Relaxed structures: NbCrAlC

In NbCrAlC, one C atom in 8 was replaced by Cl or Ge. All runs used one cell of 32 atoms, in which the atoms and the lattice relaxed.

NbCrAlC (P63mc), relaxed in LDA (Quantum ESPRESSO):
{"group": "P6_3mc", "cell": {"a": 2.958, "c": 13.032}, "sites": [["Al", "2b", "1/3", "2/3", 0.7614], ["C", "2a", 0, 0, 0.4868], ["Cr", "2b", "1/3", "2/3", 0.4145], ["Nb", "2b", "1/3", "2/3", 0.0873]]}

Cl substituting for C in NbCrAlC (P63mc), 1 in 8, relaxed in LDA (Quantum ESPRESSO):
{"group": "P3m1", "cell": {"a": 6.012, "c": 12.951}, "sites": [["Al", "1b", "1/3", "2/3", 0.2455], ["Al", "1c", "2/3", "1/3", 0.7389], ["Al", "3d", 0.1652, 0.3303, 0.7359], ["Al", "3d", 0.344, 0.172, 0.2394], ["C", "1a", 0, 0, 0.5131], ["C", "3d", 0.0014, 0.5007, 0.5124], ["C", "3d", 0.5012, 0.0024, 0.0058], ["Cl", "1a", 0, 0, 0.057], ["Cr", "1b", "1/3", "2/3", 0.5839], ["Cr", "1c", "2/3", "1/3", 0.0806], ["Cr", "3d", 0.1937, 0.3875, 0.0872], ["Cr", "3d", 0.3336, 0.1668, 0.5835], ["Nb", "1b", "1/3", "2/3", 0.9046], ["Nb", "1c", "2/3", "1/3", 0.415], ["Nb", "3d", 0.166, 0.3319, 0.4128], ["Nb", "3d", 0.3321, 0.166, 0.9102]]}

Ge substituting for C in NbCrAlC (P63mc), 1 in 8, relaxed in LDA (Quantum ESPRESSO):
{"group": "P3m1", "cell": {"a": 6.046, "c": 12.961}, "sites": [["Al", "1b", "1/3", "2/3", 0.2542], ["Al", "1c", "2/3", "1/3", 0.7366], ["Al", "3d", 0.1656, 0.3311, 0.7351], ["Al", "3d", 0.3387, 0.1693, 0.2376], ["C", "1a", 0, 0, 0.5143], ["C", "3d", 0.0008, 0.5004, 0.5119], ["C", "3d", 0.5013, 0.0026, 0.0057], ["Cr", "1b", "1/3", "2/3", 0.5828], ["Cr", "1c", "2/3", "1/3", 0.079], ["Cr", "3d", 0.2052, 0.4103, 0.0922], ["Cr", "3d", 0.3345, 0.1673, 0.5829], ["Ge", "1a", 0, 0, 0.0529], ["Nb", "1b", "1/3", "2/3", 0.9042], ["Nb", "1c", "2/3", "1/3", 0.4147], ["Nb", "3d", 0.1648, 0.3296, 0.4139], ["Nb", "3d", 0.3347, 0.1674, 0.9079]]}

Ge substituting for C in NbCrAlC (P63mc), 1 in 8, relaxed in r2SCAN (VASP):
{"group": "P3m1", "cell": {"a": 6.108, "c": 13.166}, "sites": [["Al", "1b", "1/3", "2/3", 0.2551], ["Al", "1c", "2/3", "1/3", 0.7371], ["Al", "3d", 0.1658, 0.3316, 0.7352], ["Al", "3d", 0.3406, 0.1703, 0.2381], ["C", "1a", 0, 0, 0.514], ["C", "3d", 0.0008, 0.5004, 0.5116], ["C", "3d", 0.5018, 0.0036, 0.0046], ["Cr", "1b", "1/3", "2/3", 0.583], ["Cr", "1c", "2/3", "1/3", 0.0786], ["Cr", "3d", 0.207, 0.414, 0.0919], ["Cr", "3d", 0.3344, 0.1672, 0.5834], ["Ge", "1a", 0, 0, 0.0549], ["Nb", "1b", "1/3", "2/3", 0.9032], ["Nb", "1c", "2/3", "1/3", 0.4149], ["Nb", "3d", 0.1646, 0.3293, 0.414], ["Nb", "3d", 0.3336, 0.1668, 0.9077]]}
